Relaxed structures: SnS

Biaxial strain was applied to a sheet of SnS in its plane. Positive strain is tensile. Only the atoms relaxed in the strained cells.

A sheet of SnS, relaxed in LDA:
4
Lattice="4.0014 0 0 0 4.0283 0 0 0 15.9602" pbc="T T F"
Sn 3.001 3.648 6.55
S 1 1.755 6.874
S 3.001 3.769 9.086
Sn 1 1.634 9.411

A sheet of SnS, -1.5% biaxial strain in its plane, relaxed in LDA:
4
Lattice="3.9375 0 0 0 3.9715 0 0 0 15.9602" pbc="T T F"
Sn 2.953 3.612 6.479
S 0.984 1.714 6.94
S 2.953 3.7 9.02
Sn 0.984 1.627 9.481

A sheet of SnS, +1.5% biaxial strain in its plane, relaxed in LDA:
4
Lattice="4.0574 0 0 0 4.0925 0 0 0 15.9602" pbc="T T F"
Sn 3.043 3.663 6.582
S 1.014 1.825 6.848
S 3.043 3.872 9.113
Sn 1.014 1.617 9.378

A sheet of SnS, +3% biaxial strain in its plane, relaxed in LDA:
4
Lattice="4.1174 0 0 0 4.1529 0 0 0 15.9602" pbc="T T F"
Sn 3.088 3.685 6.604
S 1.029 1.885 6.834
S 3.088 3.962 9.126
Sn 1.029 1.608 9.356
